Relaxed structures: CaV2O5

In CaV2O5, one Ca atom in 4 was replaced by Co or Er. All runs used one cell of 32 atoms, in which the atoms and the lattice relaxed.

CaV2O5 (P21/m), spin-polarized, relaxed in HSE06:
{"group": "P2_1/m", "cell": {"a": 5.008, "b": 3.563, "c": 11.314, "beta": 90.02}, "sites": [["Ca", "2e", 0.1477, 0.75, 0.75], ["O", "2e", 0.0754, 0.75, 0.1256], ["O", "2e", 0.0755, 0.75, 0.3744], ["O", "2e", 0.4442, 0.25, 0.75], ["O", "2e", 0.4614, 0.75, 0.5742], ["O", "2e", 0.4616, 0.75, 0.9259], ["V", "2e", 0.395, 0.75, 0.0974], ["V", "2e", 0.3951, 0.75, 0.4025]]}

Co substituting for Ca in CaV2O5 (P21/m), 1 in 4, spin-polarized, relaxed in HSE06 (doubtful: the result may have an error that comes from the set-up or the analysis):
32
Lattice="3.5477 -0.0553 -4.9742 3.5477 0.0553 4.9742 -3.5477 -11.3332 -0.1312" pbc="T T T"
Co 1.774 -5.219 -4.019
V 1.774 -9.638 -3.184
V 1.774 -1.759 -2.952
O 1.774 -7.722 -2.902
O 1.774 -3.697 -2.533
O 0.003 -9.377 -2.436
O 3.572 -2.05 -2.267
O 1.774 -0.027 -2.212
O 5.322 -0.038 -2.23
V 0.055 -7.427 -2.114
V 3.612 -3.991 -1.961
Ca 0.01 -11.311 -0.861
O 0.191 -7.159 -0.532
O 3.357 -7.159 -0.532
O -0.253 -4.355 -0.373
O 3.801 -4.355 -0.373
O -1.774 -9.937 0.194
O 1.774 -9.926 0.241
O 1.774 -1.409 0.345
O 5.322 -1.43 0.417
Ca 1.774 -5.739 0.645
V 1.774 -9.559 1.832
V 1.774 -1.706 1.95
O -0.112 -5.59 2.075
O 3.659 -5.59 2.075
O 1.774 -7.599 2.187
O 1.774 -3.683 2.186
O -0.003 -9.322 2.538
O 3.523 -1.995 2.708
V -0.055 -7.372 2.86
V 3.484 -3.936 3.013
Ca -0.01 -11.256 4.113

Co substituting for Ca in CaV2O5 (P21/m), 1 in 4, spin-polarized, relaxed in PBEsol (doubtful: it relaxed to a cell whose proportions differ from the given one's by over 8%):
32
Lattice="3.5446 -0.0416 -4.8109 3.5446 0.0416 4.8109 -3.5446 -11.2997 -0.096" pbc="T T T"
Co 1.772 -4.909 -3.826
V 1.772 -9.624 -3.072
V 1.772 -1.764 -2.878
O 1.772 -7.741 -2.665
O -0.004 -9.343 -2.381
O 1.772 -3.631 -2.227
O 3.581 -2.043 -2.25
O 1.772 -0.02 -2.227
O 5.317 -0.046 -2.239
V 0.057 -7.394 -2.003
V 3.615 -3.987 -1.869
Ca 3.56 -0.021 -0.724
O 0.204 -7.163 -0.403
O 3.341 -7.163 -0.403
O -0.372 -4.304 -0.261
O 3.917 -4.304 -0.261
O -1.772 -9.885 0.115
O 1.772 -9.883 0.148
O 1.772 -1.431 0.198
O 5.317 -1.446 0.297
Ca 1.772 -5.693 0.665
V 1.772 -9.546 1.764
V 1.772 -1.737 1.826
O -0.169 -5.631 2.104
O 3.714 -5.631 2.104
O 1.772 -3.712 2.087
O 1.772 -7.565 2.21
O 0.004 -9.301 2.43
O 3.508 -2.001 2.561
V -0.057 -7.353 2.807
V 3.474 -3.945 2.941
Ca 3.53 0.021 4.087

Co substituting for Ca in CaV2O5 (P21/m), 1 in 4, spin-polarized, relaxed in r2SCAN (doubtful: the result may have an error that comes from the set-up or the analysis):
32
Lattice="3.5526 -0.0517 -4.8994 3.5526 0.0517 4.8994 -3.5526 -11.3275 -0.1211" pbc="T T T"
Co 1.776 -5.197 -3.929
V 1.776 -9.621 -3.16
V 1.776 -1.764 -2.936
O 1.776 -7.713 -2.82
O 0.002 -9.37 -2.408
O 1.776 -3.689 -2.446
O 3.581 -2.045 -2.254
O 1.776 -0.024 -2.229
O 5.329 -0.039 -2.249
V 0.052 -7.425 -2.042
V 3.62 -3.981 -1.898
Ca 0.012 -11.31 -0.861
O 0.179 -7.172 -0.44
O 3.373 -7.172 -0.44
O -0.278 -4.334 -0.289
O 3.83 -4.334 -0.289
O -1.776 -9.91 0.124
O 1.776 -9.906 0.168
O 5.329 -1.455 0.339
O 1.776 -1.434 0.257
Ca 1.776 -5.728 0.662
V 1.776 -9.546 1.778
V 1.776 -1.718 1.881
O -0.13 -5.598 2.088
O 3.683 -5.598 2.088
O 1.776 -7.588 2.179
O 1.776 -3.697 2.152
O -0.002 -9.318 2.492
O 3.524 -1.993 2.646
V -0.052 -7.373 2.858
V 3.485 -3.929 3.002
Ca -0.012 -11.258 4.038

Co substituting for Ca in CaV2O5 (P21/m), 1 in 4, spin-polarized, relaxed in r2SCAN+rVV10 (doubtful: the result may have an error that comes from the set-up or the analysis):
32
Lattice="3.5532 -0.0511 -4.8209 3.5532 0.0511 4.8209 -3.5532 -11.2734 -0.1182" pbc="T T T"
Co 1.777 -5.225 -3.824
V 1.777 -9.553 -3.145
V 1.777 -1.766 -2.917
O 1.777 -7.649 -2.763
O -1.777 -11.295 -2.358
O 0.005 -9.325 -2.392
O 1.777 -3.676 -2.377
O 5.33 -0.032 -2.266
O 3.582 -2.027 -2.239
V 0.047 -7.399 -1.97
V 3.623 -3.95 -1.838
Ca 0.014 -11.258 -0.871
O 0.167 -7.161 -0.363
O 3.386 -7.161 -0.363
O -0.277 -4.296 -0.229
O 3.83 -4.296 -0.229
O -1.777 -9.832 0.057
O 1.777 -9.837 0.108
O 1.777 -1.454 0.187
O 5.33 -1.47 0.275
Ca 1.777 -5.689 0.667
V 1.777 -9.488 1.721
V 1.777 -1.718 1.816
O -0.118 -5.577 2.102
O 3.671 -5.577 2.102
O 1.777 -3.682 2.128
O 1.777 -7.552 2.179
O -0.005 -9.274 2.428
O 3.524 -1.976 2.582
V -0.047 -7.348 2.851
V 3.484 -3.899 2.983
Ca -0.014 -11.207 3.95
